Relaxed structures: Cd2SeTe

One point defect at a time was put into Cd2SeTe: Cd vacancy (next to 3 Se and 1 Te); Se-on-Te antisite. The perfect cell has 36 atoms. Its lattice was held, and the atoms relaxed.

A neutral Cd vacancy (next to 3 Se and 1 Te) in Cd2SeTe (P3m1), 36-atom cell, relaxed in PBEsol (Quantum ESPRESSO):
{"group": "R3m", "cell": {"a": 13.351, "c": 21.853}, "sites": [["Cd", "3a", 0, 0, 0.5042], ["Cd", "3a", 0, 0, 0.8395], ["Cd", "9b", 0.2084, 0.1042, 0.996], ["Cd", "9b", 0.221, 0.442, 0.9887], ["Cd", "9b", 0.222, 0.4439, 0.3255], ["Cd", "18c", 0.0065, 0.3339, 0.8409], ["Se", "9b", 0.2155, 0.1077, 0.2038], ["Se", "9b", 0.2213, 0.1106, 0.8753], ["Se", "9b", 0.2218, 0.4435, 0.2053], ["Te", "3a", 0, 0, 0.0597], ["Te", "3a", 0, 0, 0.374], ["Te", "3a", 0, 0, 0.7091], ["Te", "18c", 0.0004, 0.3328, 0.0429]]}

A neutral Se-on-Te antisite in Cd2SeTe (P3m1), 36-atom cell, relaxed in PBEsol (Quantum ESPRESSO):
{"group": "R3m", "cell": {"a": 13.351, "c": 21.853}, "sites": [["Cd", "3a", 0, 0, 0.165], ["Cd", "3a", 0, 0, 0.5056], ["Cd", "3a", 0, 0, 0.8383], ["Cd", "9b", 0.2127, 0.1063, 0.9975], ["Cd", "9b", 0.2209, 0.1104, 0.3263], ["Cd", "9b", 0.222, 0.444, 0.3281], ["Cd", "18c", 0.0013, 0.3337, 0.5052], ["Se", "3a", 0, 0, 0.0421], ["Se", "9b", 0.2205, 0.1102, 0.2052], ["Se", "9b", 0.2209, 0.1105, 0.876], ["Se", "9b", 0.2222, 0.4443, 0.2074], ["Te", "3a", 0, 0, 0.3762], ["Te", "3a", 0, 0, 0.7095], ["Te", "18c", 0.0007, 0.3321, 0.0425]]}
